Trigonal Ti3Br2Cl4 from first principles

This crystal was modelled from Zr3Br2Cl4 (P3m1) by replacing Zr by Ti.

Method
We optimised the atoms and lattice with plane-wave HSE06+D3 in VASP, keeping the symmetry. We then ran G0W0@HSE06 (VASP) on the result. For comparison we relaxed it with r2SCAN+D3(BJ) (VASP).

Computing times, on virtual CPUs of a shared Intel Xeon server
Method | k-points | One run
HSE06+D3 (VASP) | 5×5×1 | 5.1 min on 12 CPUs
r2SCAN+D3(BJ) (VASP) | 9×9×2 | 5 min on 1 CPU
r2SCAN+rVV10 (VASP) | 9×9×2 | 30 min on 1 CPU
HSEsol (VASP) | 5×5×1 | 3.9 min on 6 CPUs
G0W0@HSE06 (VASP) | 6×6×1 | 61 min on 16 CPUs
One run is the wall time to compute the 9-atom cell from scratch, at fixed geometry with those k-points, plus any analysis of its bands, orbitals and charges, which differs between methods. Semilocal runs correct the energies, forces and stresses of HSE06+D3 (VASP) for a coarse k-mesh, and a single run's time leaves them out.

A machine-learned potential finds that this structure, once disturbed, distorts and gains at least 6 meV per atom. The G0W0@HSE06 gap is rough, as its basis and k-mesh aren't fully converged. The formation energy's elemental references include the Br2 molecule. HSE06+D3 (VASP): In tests on layered crystals, this functional mostly had a layer's own lattice within 1%, but put the layers 2 to 3% too far apart. The HSE06+D3 k-mesh is coarse, which can put its gap about 0.05 eV off.

Structure
Trigonal, P3m1 (No. 156), with a = 3.283 Å, c = 19.861 Å
Cl 1a (0, 0, 0.5876), 1a (0, 0, 0.7442), 1b (1/3, 2/3, 0.2685), 1b (1/3, 2/3, 0.4251)
Br 1b (1/3, 2/3, 0.0840), 1b (1/3, 2/3, 0.9115)
Ti 1a (0, 0, 0.9977), 1a (0, 0, 0.3468), 1b (1/3, 2/3, 0.6659)

Properties
Property | HSE06+D3 | G0W0@HSE06 | r2SCAN+D3(BJ)
Band gap (eV) | 0.89 | 1.06 | 0.48
Formation energy (eV/atom) | n/a | n/a | −1.687
Volume per atom (Å³) | 20.60 | n/a | 20.58
Harmonic-mean electron mass (m_e) | n/a | n/a | 1.414

BEEF-vdW in the program VASP disagrees on the volume per atom, giving 22.24 Å³. QSGW in the program VASP has no result, as its cycles of GW didn't settle.

Stability
At 0 K, the machine-learned potential SevenNet-0+D3(BJ) finds a vibration that is very soft or unstable.